Crystal record: LiBaBiI3Cl3 (P1)

LiBaBiI3Cl3 was built from LiBaBiCl6 (P312) by replacing 50% of the Cl by I in an ordered pattern.

The geometry is from PBEsol (VASP, 520 eV cutoff). Single-point runs followed with the hybrid HSE06 (VASP). Values from the machine-learned potential SevenNet-l3i5 follow a separate relaxation.

Computing times, on virtual CPUs of a shared AMD EPYC server
Method | k-points | One run
PBEsol (VASP) | 4×4×4 | not given
r2SCAN (GPAW) | 4×4×4 | 5.9 min on 6 CPUs
HSE06 (VASP) | 3×3×2 | not given
DD-r2SCANH (VASP) | 3×3×2 | not given
SevenNet-l3i5 | n/a | under 1 s on 1 CPU
One run is the wall time to compute the 9-atom cell from scratch, at fixed geometry with those k-points, plus any analysis of its bands, orbitals and charges, which differs between methods. One run of DD-r2SCANH (VASP) leaves out the run for its permittivity.

An atom moved by 0.9 Å as the cell relaxed, so its bonds may not be those that it was built with. Spin-orbit coupling is left out of the properties listed below, though the crystal holds Bi and I. The formation energy's elemental references include the I2 molecule.

Band gap (eV): PBEsol gives 2.56, HSE06 gives 3.36
Formation energy (eV/atom): PBEsol gives −1.491, SevenNet-l3i5 gives −1.461
Volume per atom (Å³): PBEsol gives 33.98, SevenNet-l3i5 gives 36.79
Bulk modulus (GPa): PBEsol gives 21, SevenNet-l3i5 gives 17
Harmonic-mean hole mass (m_e): PBEsol gives 0.65
Shear modulus (GPa): PBEsol gives 7, SevenNet-l3i5 gives 6

In PBEsol the gap is indirect; the valence edge is mainly I p; the conduction edge is mainly Bi p. HLE17 in the program VASP has no result, as it failed a test of convergence.

At 0 K, PBEsol finds no imaginary vibration at the zone centre.

The crystal is triclinic (P1). Its primitive cell in extended XYZ format, in Å:
9
Lattice="7.0003 0.1517 0.1573 -3.3691 6.15 0.0611 0.1531 0.1591 7.0269" pbc="T T T"
Li 0.353 0.171 6.877
Cl 2.449 0.445 5.664
Cl 6.105 2.087 5.739
Cl 4.722 4.298 1.383
I 2.89 4.455 5.107
I 1.537 6.235 1.953
I 1.234 1.899 2.009
Ba -0.673 4.325 3.771
Bi 3.598 2.158 0.15